Relaxed structures: SnGe3S4

Hydrostatic pressure was applied to SnGe3S4. The atoms and the lattice relaxed at each pressure.

SnGe3S4 (Pmmm), unstable to distortion according to a learned potential, relaxed in LDA (CP2K):
{"group": "Pmmm", "cell": {"a": 3.81, "b": 5.408, "c": 7.649}, "sites": [["Ge", "1a", 0, 0, 0], ["Ge", "2t", 0.5, 0.5, 0.2452], ["S", "1e", 0, 0.5, 0], ["S", "1g", 0, 0.5, 0.5], ["S", "2s", 0.5, 0, 0.2359], ["Sn", "1c", 0, 0, 0.5]]}

SnGe3S4 (Pmmm), at 0.5 GPa, relaxed in r2SCAN (VASP):
{"group": "Pmmm", "cell": {"a": 3.872, "b": 5.497, "c": 7.778}, "sites": [["Ge", "1a", 0, 0, 0], ["Ge", "2t", 0.5, 0.5, 0.2445], ["S", "1e", 0, 0.5, 0], ["S", "1g", 0, 0.5, 0.5], ["S", "2s", 0.5, 0, 0.2361], ["Sn", "1c", 0, 0, 0.5]]}

SnGe3S4 (Pmmm), at 0.5 GPa, relaxed in PBEsol (VASP):
{"group": "Pmmm", "cell": {"a": 3.832, "b": 5.443, "c": 7.701}, "sites": [["Ge", "1a", 0, 0, 0], ["Ge", "2t", 0.5, 0.5, 0.245], ["S", "1e", 0, 0.5, 0], ["S", "1g", 0, 0.5, 0.5], ["S", "2s", 0.5, 0, 0.2356], ["Sn", "1c", 0, 0, 0.5]]}

SnGe3S4 (Pmmm), at 0.5 GPa, relaxed in LDA (CP2K):
{"group": "Pmmm", "cell": {"a": 3.801, "b": 5.396, "c": 7.632}, "sites": [["Ge", "1a", 0, 0, 0], ["Ge", "2t", 0.5, 0.5, 0.2452], ["S", "1e", 0, 0.5, 0], ["S", "1g", 0, 0.5, 0.5], ["S", "2s", 0.5, 0, 0.2359], ["Sn", "1c", 0, 0, 0.5]]}

SnGe3S4 (Pmmm), at 1 GPa, relaxed in r2SCAN (VASP):
{"group": "Pmmm", "cell": {"a": 3.863, "b": 5.484, "c": 7.759}, "sites": [["Ge", "1a", 0, 0, 0], ["Ge", "2t", 0.5, 0.5, 0.2445], ["S", "1e", 0, 0.5, 0], ["S", "1g", 0, 0.5, 0.5], ["S", "2s", 0.5, 0, 0.2361], ["Sn", "1c", 0, 0, 0.5]]}

SnGe3S4 (Pmmm), at 1 GPa, relaxed in PBEsol (VASP):
{"group": "Pmmm", "cell": {"a": 3.824, "b": 5.43, "c": 7.684}, "sites": [["Ge", "1a", 0, 0, 0], ["Ge", "2t", 0.5, 0.5, 0.245], ["S", "1e", 0, 0.5, 0], ["S", "1g", 0, 0.5, 0.5], ["S", "2s", 0.5, 0, 0.2356], ["Sn", "1c", 0, 0, 0.5]]}

SnGe3S4 (Pmmm), at 1 GPa, relaxed in LDA (CP2K):
{"group": "Pmmm", "cell": {"a": 3.793, "b": 5.384, "c": 7.615}, "sites": [["Ge", "1a", 0, 0, 0], ["Ge", "2t", 0.5, 0.5, 0.2453], ["S", "1e", 0, 0.5, 0], ["S", "1g", 0, 0.5, 0.5], ["S", "2s", 0.5, 0, 0.2359], ["Sn", "1c", 0, 0, 0.5]]}

SnGe3S4 (Pmmm), at 1.5 GPa, relaxed in r2SCAN (VASP):
{"group": "Pmmm", "cell": {"a": 3.854, "b": 5.471, "c": 7.739}, "sites": [["Ge", "1a", 0, 0, 0], ["Ge", "2t", 0.5, 0.5, 0.2446], ["S", "1e", 0, 0.5, 0], ["S", "1g", 0, 0.5, 0.5], ["S", "2s", 0.5, 0, 0.2361], ["Sn", "1c", 0, 0, 0.5]]}

SnGe3S4 (Pmmm), at 1.5 GPa, relaxed in PBEsol (VASP):
{"group": "Pmmm", "cell": {"a": 3.815, "b": 5.418, "c": 7.667}, "sites": [["Ge", "1a", 0, 0, 0], ["Ge", "2t", 0.5, 0.5, 0.2451], ["S", "1e", 0, 0.5, 0], ["S", "1g", 0, 0.5, 0.5], ["S", "2s", 0.5, 0, 0.2356], ["Sn", "1c", 0, 0, 0.5]]}

SnGe3S4 (Pmmm), at 1.5 GPa, relaxed in LDA (CP2K):
{"group": "Pmmm", "cell": {"a": 3.784, "b": 5.372, "c": 7.598}, "sites": [["Ge", "1a", 0, 0, 0], ["Ge", "2t", 0.5, 0.5, 0.2453], ["S", "1e", 0, 0.5, 0], ["S", "1g", 0, 0.5, 0.5], ["S", "2s", 0.5, 0, 0.2359], ["Sn", "1c", 0, 0, 0.5]]}
